Relaxed structures: Tl2SbBi

The Sb and Bi atoms of Tl2SbBi were arranged in different patterns on the sites that they share. All patterns used one cell of 16 atoms with 8 of these sites, and the atoms and the lattice relaxed.

Tl2SbBi (Ima2), relaxed in PBEsol (VASP):
{"group": "Ima2", "cell": {"a": 9.548, "b": 9.56, "c": 13.492}, "sites": [["Bi", "4a", 0, 0, 0.4959], ["Bi", "4b", 0.25, 0.7491, 0.7464], ["Sb", "4a", 0, 0, 0.9966], ["Sb", "4b", 0.25, 0.2492, 0.2463], ["Tl", "4b", 0.25, 0.0034, 0.1192], ["Tl", "4b", 0.25, 0.0037, 0.6239], ["Tl", "8c", 0.0037, 0.2455, 0.8714]]}

Tl2SbBi (F-43m), relaxed in PBEsol (VASP):
{"group": "F-43m", "cell": {"a": 13.506}, "sites": [["Bi", "16e", 0.1255, 0.1255, 0.1255], ["Sb", "16e", 0.1247, 0.1247, 0.6247], ["Tl", "4a", 0, 0, 0], ["Tl", "4b", 0, 0, 0.5], ["Tl", "24g", 0.0045, 0.25, 0.75]]}

Tl2SbBi (R3m), relaxed in r2SCAN (VASP):
{"group": "R3m", "cell": {"a": 4.804, "c": 23.618}, "sites": [["Bi", "3a", 0, 0, 0.5031], ["Sb", "3a", 0, 0, 0.0038], ["Tl", "3a", 0, 0, 0.3765], ["Tl", "3a", 0, 0, 0.881]]}

Tl2SbBi (R3m), relaxed in PBEsol (VASP):
{"group": "R3m", "cell": {"a": 4.769, "c": 23.452}, "sites": [["Bi", "3a", 0, 0, 0.503], ["Sb", "3a", 0, 0, 0.0039], ["Tl", "3a", 0, 0, 0.3765], ["Tl", "3a", 0, 0, 0.8811]]}
